Relaxed structures: NiAl

The crystal structure of NiAl was changed from CuPt type to Cmmm or CsCl type. The composition was held, and the atoms and the lattice relaxed within each structure's symmetry.

NiAl (R-3m), relaxed in optB88-vdW (VASP):
{"group": "R-3m", "cell": {"a": 2.737, "c": 11.621}, "sites": [["Al", "3b", 0, 0, 0.5], ["Ni", "3a", 0, 0, 0]]}

NiAl (R-3m), relaxed in LAK (VASP):
{"group": "R-3m", "cell": {"a": 2.716, "c": 11.789}, "sites": [["Al", "3b", 0, 0, 0.5], ["Ni", "3a", 0, 0, 0]]}

NiAl (Pm-3m), relaxed in optB88-vdW (VASP):
{"group": "Pm-3m", "cell": {"a": 2.888}, "sites": [["Al", "1b", 0.5, 0.5, 0.5], ["Ni", "1a", 0, 0, 0]]}
